Relaxed structures: In2AlAs2Sb

Biaxial strain was applied to In2AlAs2Sb in the (0001) plane. Positive strain is tensile. Indices refer to the conventional cell of the ordered crystal (P-3m1). The atoms and the rest of the lattice relaxed, so that the only stress is the imposed one.

In2AlAs2Sb (P-3m1), relaxed in r2SCAN+D4:
{"group": "P-3m1", "cell": {"a": 3.927, "c": 10.208}, "sites": [["Al", "1a", 0, 0, 0], ["As", "2d", "1/3", "2/3", 0.8622], ["In", "2d", "1/3", "2/3", 0.3004], ["Sb", "1b", 0, 0, 0.5]]}

In2AlAs2Sb (P-3m1), -0.5% biaxial strain in the (0001) plane, relaxed in r2SCAN:
{"group": "P-3m1", "cell": {"a": 3.924, "c": 10.3}, "sites": [["Al", "1a", 0, 0, 0], ["As", "2d", "1/3", "2/3", 0.8623], ["In", "2d", "1/3", "2/3", 0.2998], ["Sb", "1b", 0, 0, 0.5]]}

In2AlAs2Sb (P-3m1), -0.5% biaxial strain in the (0001) plane, relaxed in PBEsol:
{"group": "P-3m1", "cell": {"a": 3.892, "c": 10.3}, "sites": [["Al", "1a", 0, 0, 0], ["As", "2d", "1/3", "2/3", 0.8636], ["In", "2d", "1/3", "2/3", 0.2991], ["Sb", "1b", 0, 0, 0.5]]}

In2AlAs2Sb (P-3m1), -1% biaxial strain in the (0001) plane, relaxed in r2SCAN:
{"group": "P-3m1", "cell": {"a": 3.905, "c": 10.35}, "sites": [["Al", "1a", 0, 0, 0], ["As", "2d", "1/3", "2/3", 0.8625], ["In", "2d", "1/3", "2/3", 0.2993], ["Sb", "1b", 0, 0, 0.5]]}

In2AlAs2Sb (P-3m1), -1% biaxial strain in the (0001) plane, relaxed in PBEsol:
{"group": "P-3m1", "cell": {"a": 3.872, "c": 10.363}, "sites": [["Al", "1a", 0, 0, 0], ["As", "2d", "1/3", "2/3", 0.8637], ["In", "2d", "1/3", "2/3", 0.2988], ["Sb", "1b", 0, 0, 0.5]]}

In2AlAs2Sb (P-3m1), -1.5% biaxial strain in the (0001) plane, relaxed in r2SCAN:
{"group": "P-3m1", "cell": {"a": 3.885, "c": 10.398}, "sites": [["Al", "1a", 0, 0, 0], ["As", "2d", "1/3", "2/3", 0.8626], ["In", "2d", "1/3", "2/3", 0.299], ["Sb", "1b", 0, 0, 0.5]]}

In2AlAs2Sb (P-3m1), -1.5% biaxial strain in the (0001) plane, relaxed in PBEsol:
{"group": "P-3m1", "cell": {"a": 3.853, "c": 10.429}, "sites": [["Al", "1a", 0, 0, 0], ["As", "2d", "1/3", "2/3", 0.8638], ["In", "2d", "1/3", "2/3", 0.2986], ["Sb", "1b", 0, 0, 0.5]]}

In2AlAs2Sb (P-3m1), -1.5% biaxial strain in the (0001) plane, relaxed in r2SCAN+D4:
{"group": "P-3m1", "cell": {"a": 3.868, "c": 10.354}, "sites": [["Al", "1a", 0, 0, 0], ["As", "2d", "1/3", "2/3", 0.8626], ["In", "2d", "1/3", "2/3", 0.2992], ["Sb", "1b", 0, 0, 0.5]]}

In2AlAs2Sb (P-3m1), -1.5% biaxial strain in the (0001) plane, other dimensions held, relaxed in r2SCAN:
{"group": "P-3m1", "cell": {"a": 3.885, "c": 10.253}, "sites": [["Al", "1a", 0, 0, 0], ["As", "2d", "1/3", "2/3", 0.8622], ["In", "2d", "1/3", "2/3", 0.3001], ["Sb", "1b", 0, 0, 0.5]]}

In2AlAs2Sb (P-3m1), -1.5% biaxial strain in the (0001) plane, other dimensions held, relaxed in PBEsol:
{"group": "P-3m1", "cell": {"a": 3.853, "c": 10.239}, "sites": [["Al", "1a", 0, 0, 0], ["As", "2d", "1/3", "2/3", 0.8632], ["In", "2d", "1/3", "2/3", 0.2997], ["Sb", "1b", 0, 0, 0.5]]}
